Relaxed structures: BaAg2S2

In BaAg2S2, every S atom was replaced by Se or Te. Each began in the structure of BaAg2S2, and the atoms and the lattice relaxed within its symmetry.

BaAg2S2 (I4/mmm), relaxed in LDA (GPAW):
{"group": "I4/mmm", "cell": {"a": 3.991, "c": 13.162}, "sites": [["Ag", "4d", 0, 0.5, 0.25], ["Ba", "2a", 0, 0, 0], ["S", "4e", 0, 0, 0.3779]]}

BaAg2S2 (I4/mmm), relaxed in r2SCAN-L (VASP):
{"group": "I4/mmm", "cell": {"a": 4.077, "c": 13.711}, "sites": [["Ag", "4d", 0, 0.5, 0.25], ["Ba", "2a", 0, 0, 0], ["S", "4e", 0, 0, 0.3789]]}

BaAg2Se2 (I4/mmm), relaxed in r2SCAN (VASP):
{"group": "I4/mmm", "cell": {"a": 4.195, "c": 14.227}, "sites": [["Ag", "4d", 0, 0.5, 0.25], ["Ba", "2a", 0, 0, 0], ["Se", "4e", 0, 0, 0.3778]]}

BaAg2Se2 (I4/mmm), relaxed in LDA (GPAW):
{"group": "I4/mmm", "cell": {"a": 4.105, "c": 13.669}, "sites": [["Ag", "4d", 0, 0.5, 0.25], ["Ba", "2a", 0, 0, 0], ["Se", "4e", 0, 0, 0.3786]]}

BaAg2Se2 (I4/mmm), relaxed in r2SCAN-L (VASP):
{"group": "I4/mmm", "cell": {"a": 4.2, "c": 14.29}, "sites": [["Ag", "4d", 0, 0.5, 0.25], ["Ba", "2a", 0, 0, 0], ["Se", "4e", 0, 0, 0.3794]]}

BaAg2Te2 (I4/mmm), relaxed in r2SCAN (VASP):
{"group": "I4/mmm", "cell": {"a": 4.416, "c": 15.111}, "sites": [["Ag", "4d", 0, 0.5, 0.25], ["Ba", "2a", 0, 0, 0], ["Te", "4e", 0, 0, 0.3748]]}

BaAg2Te2 (I4/mmm), relaxed in r2SCAN-L (VASP):
{"group": "I4/mmm", "cell": {"a": 4.411, "c": 15.19}, "sites": [["Ag", "4d", 0, 0.5, 0.25], ["Ba", "2a", 0, 0, 0], ["Te", "4e", 0, 0, 0.3764]]}

BaAg2Se2 (I4/mmm), held on the lattice of BaAg2S2, relaxed in r2SCAN (VASP):
{"group": "I4/mmm", "cell": {"a": 4.074, "c": 13.683}, "sites": [["Ag", "4d", 0, 0.5, 0.25], ["Ba", "2a", 0, 0, 0], ["Se", "4e", 0, 0, 0.3806]]}

BaAg2Se2 (I4/mmm), held on the lattice of BaAg2S2, relaxed in PBEsol (VASP):
{"group": "I4/mmm", "cell": {"a": 4.029, "c": 13.281}, "sites": [["Ag", "4d", 0, 0.5, 0.25], ["Ba", "2a", 0, 0, 0], ["Se", "4e", 0, 0, 0.382]]}

BaAg2Se2 (I4/mmm), held on the lattice of BaAg2S2, relaxed in LDA (GPAW):
{"group": "I4/mmm", "cell": {"a": 3.991, "c": 13.161}, "sites": [["Ag", "4d", 0, 0.5, 0.25], ["Ba", "2a", 0, 0, 0], ["Se", "4e", 0, 0, 0.3818]]}

BaAg2Se2 (I4/mmm), held on the lattice of BaAg2S2, relaxed in r2SCAN-L (VASP):
{"group": "I4/mmm", "cell": {"a": 4.077, "c": 13.711}, "sites": [["Ag", "4d", 0, 0.5, 0.25], ["Ba", "2a", 0, 0, 0], ["Se", "4e", 0, 0, 0.3819]]}
